Crystal record: V2Se3SH2 (Cm)

This crystal was derived from VSe2H (R3m) by replacing 25% of the Se by S in an ordered pattern, then rearranging the S and Se atoms into a pattern of space group Cm.

We optimised the atoms and lattice with plane-wave HSE06+D3 in VASP, keeping the symmetry. For comparison we relaxed it with r2SCAN+D3(BJ) (VASP) and the machine-learned potential PET-OMAD-S+D3(BJ).

Computing times, on virtual CPUs of a shared Intel Xeon server
Method | k-points | One run
HSE06+D3 (VASP) | 3×3×3 | not given
r2SCAN+D3(BJ) (VASP) | 5×5×5 | not given
mBJ (VASP) | 5×5×5 | not given
TASK (GPAW) | 5×5×5 | 6.6 min on 6 CPUs
DD-RSH-CAM (VASP) | 3×3×3 | not given
PET-OMAD-S+D3(BJ) | n/a | under 1 s on 1 CPU
One run is the wall time to compute the 16-atom cell from scratch, at fixed geometry with those k-points, plus any analysis of its bands, orbitals and charges, which differs between methods. One run of DD-RSH-CAM (VASP) leaves out the run for its permittivity. Semilocal runs correct the energies, forces and stresses of HSE06+D3 (VASP) for a coarse k-mesh, and a single run's time leaves them out.

The formation energy's elemental references include the S8 molecule. HSE06+D3 (VASP): In tests on layered crystals, this functional mostly had a layer's own lattice within 1%, but put the layers 2 to 3% too far apart. The HSE06+D3 k-mesh is coarse, which can put its gap about 0.05 eV off.

The crystal is monoclinic (Cm). Its primitive cell in extended XYZ format, in Å:
16
Lattice="-3.1745 -5.4987 -0.0229 -3.1748 5.4988 0.0068 3.1595 1.8323 -6.6104" pbc="T T T"
H -3.185 -1.852 -0.068
H -3.164 3.658 -0.019
H -1.612 2.73 -6.604
H -1.577 0.909 -0.022
V -0.014 -0.021 -0.019
V -3.161 -0.006 -0.031
V -1.6 2.729 -0.026
V -4.749 2.744 -0.027
S 1.564 0.896 -5.129
S -3.176 1.821 -1.536
Se -1.604 0.895 -4.977
Se -0.02 -1.847 -4.981
Se -0.018 3.648 -4.946
Se 0.011 1.819 -1.688
Se -1.585 4.582 -1.684
Se -1.583 -0.925 -1.719

At 0 K, PET-OMAD-S+D3(BJ) finds no imaginary vibration in a supercell of 64 atoms.

Property | Method and value
Band gap (eV) | HSE06+D3 gives 1.58, r2SCAN+D3(BJ) gives 0.95
Formation energy (eV/atom) | r2SCAN+D3(BJ) gives −0.649, PET-OMAD-S+D3(BJ) gives −0.638
Volume per atom (Å³) | HSE06+D3 gives 14.45, r2SCAN+D3(BJ) gives 14.49, PET-OMAD-S+D3(BJ) gives 13.12
Bulk modulus (GPa) | PET-OMAD-S+D3(BJ) gives 75

In HSE06+D3 the gap is indirect.